Relaxed structures: MgCdSeS

In MgCdSeS, every Cd atom was replaced by Zn, Hg or Pb. Each began in the structure of MgCdSeS, and the atoms and the lattice relaxed within its symmetry.

MgCdSeS (I41md), relaxed in r2SCAN (our DFT code):
{"group": "I4_1md", "cell": {"a": 5.467, "c": 10.961}, "sites": [["Cd", "4a", 0, 0, 0.7588], ["Mg", "4a", 0, 0, 0.2423], ["S", "4a", 0, 0, 0.0066], ["Se", "4a", 0, 0, 0.4923]]}

MgCdSeS (I41md), relaxed in PBE0-1/3 (VASP):
{"group": "I4_1md", "cell": {"a": 5.444, "c": 10.922}, "sites": [["Cd", "4a", 0, 0, 0.7595], ["Mg", "4a", 0, 0, 0.2423], ["S", "4a", 0, 0, 0.007], ["Se", "4a", 0, 0, 0.4911]]}

MgZnSeS (I41md), unstable to distortion according to a learned potential, relaxed in r2SCAN (our DFT code):
{"group": "I4_1md", "cell": {"a": 5.289, "c": 10.478}, "sites": [["Mg", "4a", 0, 0, 0.2407], ["S", "4a", 0, 0, 0.9947], ["Se", "4a", 0, 0, 0.5059], ["Zn", "4a", 0, 0, 0.7587]]}

MgZnSeS (I41md), unstable to distortion according to a learned potential, relaxed in PBEsol (our DFT code):
{"group": "I4_1md", "cell": {"a": 5.256, "c": 10.414}, "sites": [["Mg", "4a", 0, 0, 0.2403], ["S", "4a", 0, 0, 0.9936], ["Se", "4a", 0, 0, 0.5075], ["Zn", "4a", 0, 0, 0.7586]]}

MgZnSeS (I41md), unstable to distortion according to a learned potential, relaxed in HSE06 (our DFT code):
{"group": "I4_1md", "cell": {"a": 5.29, "c": 10.49}, "sites": [["Mg", "4a", 0, 0, 0.2405], ["S", "4a", 0, 0, 0.9951], ["Se", "4a", 0, 0, 0.5055], ["Zn", "4a", 0, 0, 0.7589]]}

MgPbSeS (I41md), unstable to distortion according to a learned potential, relaxed in r2SCAN (our DFT code):
{"group": "I4_1md", "cell": {"a": 5.854, "c": 11.227}, "sites": [["Mg", "4a", 0, 0, 0.2437], ["Pb", "4a", 0, 0, 0.7574], ["S", "4a", 0, 0, 0.0189], ["Se", "4a", 0, 0, 0.48]]}

MgPbSeS (I41md), unstable to distortion according to a learned potential, relaxed in PBEsol (our DFT code):
{"group": "I4_1md", "cell": {"a": 5.795, "c": 11.162}, "sites": [["Mg", "4a", 0, 0, 0.2436], ["Pb", "4a", 0, 0, 0.7572], ["S", "4a", 0, 0, 0.0177], ["Se", "4a", 0, 0, 0.4814]]}

MgPbSeS (I41md), unstable to distortion according to a learned potential, relaxed in PBE0-1/3 (VASP):
{"group": "I4_1md", "cell": {"a": 5.825, "c": 11.17}, "sites": [["Mg", "4a", 0, 0, 0.2437], ["Pb", "4a", 0, 0, 0.7575], ["S", "4a", 0, 0, 0.0191], ["Se", "4a", 0, 0, 0.4797]]}

MgPbSeS (I41md), unstable to distortion according to a learned potential, relaxed in HSE06 (our DFT code):
{"group": "I4_1md", "cell": {"a": 5.848, "c": 11.204}, "sites": [["Mg", "4a", 0, 0, 0.2435], ["Pb", "4a", 0, 0, 0.7574], ["S", "4a", 0, 0, 0.0189], ["Se", "4a", 0, 0, 0.4801]]}

MgPbSeS (I41md), held on the lattice of MgCdSeS, relaxed in PBEsol (our DFT code):
{"group": "I4_1md", "cell": {"a": 5.427, "c": 10.877}, "sites": [["Mg", "4a", 0, 0, 0.244], ["Pb", "4a", 0, 0, 0.7581], ["S", "4a", 0, 0, 0.0172], ["Se", "4a", 0, 0, 0.4807]]}

MgPbSeS (I41md), held on the lattice of MgCdSeS, relaxed in HSE06 (our DFT code):
{"group": "I4_1md", "cell": {"a": 5.461, "c": 10.958}, "sites": [["Mg", "4a", 0, 0, 0.2439], ["Pb", "4a", 0, 0, 0.7584], ["S", "4a", 0, 0, 0.0179], ["Se", "4a", 0, 0, 0.4797]]}
